Crystal record: CaYCuGa (F-43m)

The starting structure is a calculated one from the Alexandria database (agm001316608).

Structure relaxed by r2SCAN in our DFT code. Relaxed separately: PBEsol (our DFT code).

Computing times, on virtual CPUs of a shared AMD EPYC server
Method | k-points | One run
r2SCAN (our DFT code) | 10×10×10 | 40 s on 1 CPU
PBEsol (our DFT code) | 10×10×10 | 24 s on 1 CPU
r2SCAN+rVV10 (VASP) | 10×10×10 | not given
HSEsol (our DFT code) | 8×8×8 | 55 s on 4 CPUs
HSE06 (our DFT code) | 8×8×8 | 54 s on 4 CPUs
One run is the wall time to compute the 4-atom cell from scratch, at fixed geometry with those k-points, plus any analysis of its bands, orbitals and charges, which differs between methods.

The plasma energy is the unscreened one, from the bands' slopes on the Fermi surface, which was sampled on a fine grid of its own, and not on the k-mesh. It is not the plasmon's energy, which is shifted by transitions between bands. Among metals that have been measured, Drude fits to optical data mostly come within 10% of such values for simple and noble metals. They are up to about 40% lower for transition metals and their compounds, and lower still for strongly correlated ones. The resistivity is only the part that phonons cause in a perfect, ordered crystal, by the Boltzmann equation with harmonic phonons and no thermal expansion. In tests, half of 74 compounds measured 1.1 to 2 times r2SCAN's value, or 1.2 to 2.1 times PBEsol's, in part from their defects. A quarter measured more, carbides often several times as much, and a few about a third less than was computed.

data_CaYCuGa
_symmetry_space_group_name_H-M 'F-43m'
_symmetry_Int_Tables_number 216
_cell_length_a 7.091
_cell_length_b 7.091
_cell_length_c 7.091
_cell_angle_alpha 90
_cell_angle_beta 90
_cell_angle_gamma 90
loop_
_atom_site_label
_atom_site_fract_x
_atom_site_fract_y
_atom_site_fract_z
Ca1 0 0 0
Cu1 0.25 0.25 0.25
Ga1 0.25 0.25 0.75
Y1 0 0 0.5

Formation energy (eV/atom): r2SCAN gives −0.362, PBEsol gives −0.328
Volume per atom (Å³): r2SCAN gives 22.29, PBEsol gives 21.56
Resistivity from phonons at 300 K (mean over directions), in μΩ cm: PBEsol gives 42.9
Drude plasma energy (mean over directions), in eV: r2SCAN gives 4.72, PBEsol gives 4.63

It has no band gap in r2SCAN, and the states at the Fermi level are mainly Ga p and Y d. It has none in HSEsol or HSE06 either.

At 0 K, r2SCAN finds an imaginary vibration in a supercell of 864 atoms, which may only come from too few k-points, though PBEsol finds no imaginary vibration in a supercell of 32 atoms.